Magnetic moments of Eu4RuRh6Si6 (Im-3m)

The starting structure is that of Sc4Rh7Ge6 (Im-3m), with Sc replaced by Eu, the Rh on one of its sites replaced by Ru, and Ge replaced by Si.

VASP relaxed the atoms and the lattice in PBE+U, with PBE PAW potentials (Si, Ru_pv, Rh_pv, Eu), a 520 eV cutoff, Gaussian smearing of 0.1 eV, U = 6 eV on Eu f and 5×5×5 k-points along the computed cell's own vectors. The spins are collinear and spin–orbit coupling is left out, so no moment has an orbital part. An atom's moment is the part within a sphere round it, so the atoms' moments needn't add up to the cell's.

Computing times, on virtual CPUs of a shared Intel Xeon server
Method | k-points | Work | Runs | Total CPU time
PBE+U (VASP) | 5×5×5 | 1 cell of 17 atoms, relaxed | 4 | 29 h
A total includes any relaxation, mostly from another method's geometry, and further runs for band edges, spin states, other properties or references, whose cells and meshes can differ.

The PBE+U formation energy is against the pure elements, each relaxed by the same method, and has no fitted corrections. In a test on known compounds, such values lay typically 0.05 eV per atom from measured enthalpies, and over 0.18 in one case of ten. It doesn't show whether the crystal is stable against other compounds.

Property | Method and value
Net spin moment of the 17-atom cell | PBE+U gives 27.34 μB
Formation energy | PBE+U gives −0.600 eV/atom
Volume | PBE+U gives 17.84 Å³ per atom

In PBE+U the state given has parallel spins, and no gap or one of under 0.1 eV. Its spins started with sizes of 7 μB on Eu. The crystal was relaxed from a start with parallel spins. No other order was tried, so the true one is left open. The relaxation kept the symmetry of the atoms and their starting spins. Any distortions of under 0.02 Å were then averaged out.

The crystal is cubic, Im-3m (No. 229), with a = 8.466 Å. These and the sites are of the conventional cell, and the computed one has 17 atoms.

Element | Site | Position | Spin moment in PBE+U (μB)
Si | 12e | 0, 0, 0.3388 | −0.01
Ru | 2a | 0, 0, 0 | −0.04
Rh | 12d | 0, 1/4, 1/2 | −0.07
Eu | 8c | 1/4, 1/4, 1/4 | 6.62